Trigonal MoNbCAs from first principles

MoNbCAs was modelled from TaNbCAs (P-3m1) by replacing Ta by Mo.

We optimised the atoms and lattice with plane-wave r2SCAN in our DFT code, keeping the symmetry. For comparison we relaxed it with the hybrid HSE06 (our DFT code), PBEsol (our DFT code) and the machine-learned potential PET-OMAD-S.

Computing times, on virtual CPUs of a shared AMD EPYC server
Method | k-points | One run
r2SCAN (our DFT code) | 14×14×3 | 51 s on 1 CPU
PBEsol (our DFT code) | 14×14×3 | 30 s on 1 CPU
r2SCAN+SOC (our DFT code) | 14×14×3 | 1.7 min on 1 CPU
HSEsol (our DFT code) | 11×11×3 | 37 s on 6 CPUs
HSE06 (our DFT code) | 11×11×3 | 37 s on 6 CPUs
PET-OMAD-S | n/a | under 1 s on 1 CPU
One run is the wall time to compute the 8-atom cell from scratch, at fixed geometry with those k-points, plus any analysis of its bands, orbitals and charges, which differs between methods.

The formation energy's elemental references include diamond-cubic C. HSE06 tends to make a metal's bands too wide and its moments too large, so a GGA is often nearer to measurement. The density of states is a broadened average over interpolated bands, and can be 20% or more from the value at the Fermi level itself.

data_MoNbCAs
_symmetry_space_group_name_H-M 'P-3m1'
_symmetry_Int_Tables_number 164
_cell_length_a 3.316
_cell_length_b 3.316
_cell_length_c 11.697
_cell_angle_alpha 90
_cell_angle_beta 90
_cell_angle_gamma 120
loop_
_atom_site_label
_atom_site_fract_x
_atom_site_fract_y
_atom_site_fract_z
C1 0 0 0
C2 0 0 0.5
As1 0.6667 0.3333 0.2424
Nb1 0.3333 0.6667 0.4033
Mo1 0.3333 0.6667 0.0863

Property | r2SCAN | HSE06 | PBEsol | PET-OMAD-S
Formation energy (eV/atom) | −0.431 | −0.429 | −0.429 | −0.435
Volume per atom (Å³) | 13.93 | 13.64 | 13.59 | 13.60
Bulk modulus (GPa) | n/a | n/a | 228 | 207
Density of states at E_F (states/eV per atom) | 0.57 | 0.44 | 0.56 | n/a
Shear modulus (GPa) | n/a | n/a | 86 | 93
Debye temperature from elasticity (K) | n/a | n/a | 446 | 464
Highest phonon at Γ (cm⁻¹) | n/a | n/a | 629 | 618

It has no band gap in r2SCAN, and the states at the Fermi level are mainly Mo d and Nb d. It has none in HSEsol or HSE06 either.

At 0 K, PBEsol in the program Quantum ESPRESSO finds no imaginary vibration at the zone centre.